Relaxed structures: TiAuAl2

In TiAuAl2, every Al atom was replaced by Zn, Ga or In. Each began in the structure of TiAuAl2, and the atoms and the lattice relaxed within its symmetry.

TiAuAl2 (P4/mmm), relaxed in vdW-DF-cx (VASP):
{"group": "P4/mmm", "cell": {"a": 4.05, "c": 3.817}, "sites": [["Al", "2e", 0, 0.5, 0.5], ["Au", "1c", 0.5, 0.5, 0], ["Ti", "1a", 0, 0, 0]]}

TiAuAl2 (P4/mmm), relaxed in MS-PBEl (VASP):
{"group": "P4/mmm", "cell": {"a": 4.054, "c": 3.844}, "sites": [["Al", "2e", 0, 0.5, 0.5], ["Au", "1c", 0.5, 0.5, 0], ["Ti", "1a", 0, 0, 0]]}

TiAuAl2 (P4/mmm), relaxed in BLYP (SIESTA):
{"group": "P4/mmm", "cell": {"a": 4.156, "c": 3.896}, "sites": [["Al", "2e", 0, 0.5, 0.5], ["Au", "1c", 0.5, 0.5, 0], ["Ti", "1a", 0, 0, 0]]}

TiAuZn2 (P4/mmm), relaxed in MS-PBEl (VASP):
{"group": "P4/mmm", "cell": {"a": 3.887, "c": 4.115}, "sites": [["Au", "1c", 0.5, 0.5, 0], ["Ti", "1a", 0, 0, 0], ["Zn", "2e", 0, 0.5, 0.5]]}

TiAuZn2 (P4/mmm), relaxed in BLYP (SIESTA):
{"group": "P4/mmm", "cell": {"a": 4.018, "c": 4.088}, "sites": [["Au", "1c", 0.5, 0.5, 0], ["Ti", "1a", 0, 0, 0], ["Zn", "2e", 0, 0.5, 0.5]]}

TiAuGa2 (P4/mmm), relaxed in PBEsol (our DFT code):
{"group": "P4/mmm", "cell": {"a": 4.05, "c": 3.809}, "sites": [["Au", "1c", 0.5, 0.5, 0], ["Ga", "2e", 0, 0.5, 0.5], ["Ti", "1a", 0, 0, 0]]}

TiAuGa2 (P4/mmm), relaxed in MS-PBEl (VASP):
{"group": "P4/mmm", "cell": {"a": 4.044, "c": 3.878}, "sites": [["Au", "1c", 0.5, 0.5, 0], ["Ga", "2e", 0, 0.5, 0.5], ["Ti", "1a", 0, 0, 0]]}

TiAuGa2 (P4/mmm), relaxed in HSE06 (our DFT code):
{"group": "P4/mmm", "cell": {"a": 4.065, "c": 3.855}, "sites": [["Au", "1c", 0.5, 0.5, 0], ["Ga", "2e", 0, 0.5, 0.5], ["Ti", "1a", 0, 0, 0]]}

TiAuGa2 (P4/mmm), relaxed in BLYP (SIESTA):
{"group": "P4/mmm", "cell": {"a": 4.207, "c": 3.938}, "sites": [["Au", "1c", 0.5, 0.5, 0], ["Ga", "2e", 0, 0.5, 0.5], ["Ti", "1a", 0, 0, 0]]}

TiAuIn2 (P4/mmm), relaxed in vdW-DF-cx (VASP):
{"group": "P4/mmm", "cell": {"a": 4.305, "c": 4.063}, "sites": [["Au", "1c", 0.5, 0.5, 0], ["In", "2e", 0, 0.5, 0.5], ["Ti", "1a", 0, 0, 0]]}

TiAuIn2 (P4/mmm), relaxed in MS-PBEl (VASP):
{"group": "P4/mmm", "cell": {"a": 4.302, "c": 4.116}, "sites": [["Au", "1c", 0.5, 0.5, 0], ["In", "2e", 0, 0.5, 0.5], ["Ti", "1a", 0, 0, 0]]}

TiAuIn2 (P4/mmm), relaxed in BLYP (SIESTA):
{"group": "P4/mmm", "cell": {"a": 4.463, "c": 4.201}, "sites": [["Au", "1c", 0.5, 0.5, 0], ["In", "2e", 0, 0.5, 0.5], ["Ti", "1a", 0, 0, 0]]}

TiAuGa2 (P4/mmm), held on the lattice of TiAuAl2, relaxed in r2SCAN (our DFT code):
{"group": "P4/mmm", "cell": {"a": 4.05, "c": 3.831}, "sites": [["Au", "1c", 0.5, 0.5, 0], ["Ga", "2e", 0, 0.5, 0.5], ["Ti", "1a", 0, 0, 0]]}

TiAuGa2 (P4/mmm), held on the lattice of TiAuAl2, relaxed in PBEsol (our DFT code):
{"group": "P4/mmm", "cell": {"a": 4.04, "c": 3.808}, "sites": [["Au", "1c", 0.5, 0.5, 0], ["Ga", "2e", 0, 0.5, 0.5], ["Ti", "1a", 0, 0, 0]]}

TiAuGa2 (P4/mmm), held on the lattice of TiAuAl2, relaxed in MS-PBEl (VASP):
{"group": "P4/mmm", "cell": {"a": 4.054, "c": 3.844}, "sites": [["Au", "1c", 0.5, 0.5, 0], ["Ga", "2e", 0, 0.5, 0.5], ["Ti", "1a", 0, 0, 0]]}

TiAuGa2 (P4/mmm), held on the lattice of TiAuAl2, relaxed in HSE06 (our DFT code):
{"group": "P4/mmm", "cell": {"a": 4.048, "c": 3.836}, "sites": [["Au", "1c", 0.5, 0.5, 0], ["Ga", "2e", 0, 0.5, 0.5], ["Ti", "1a", 0, 0, 0]]}

TiAuGa2 (P4/mmm), held on the lattice of TiAuAl2, relaxed in BLYP (SIESTA):
{"group": "P4/mmm", "cell": {"a": 4.156, "c": 3.896}, "sites": [["Au", "1c", 0.5, 0.5, 0], ["Ga", "2e", 0, 0.5, 0.5], ["Ti", "1a", 0, 0, 0]]}
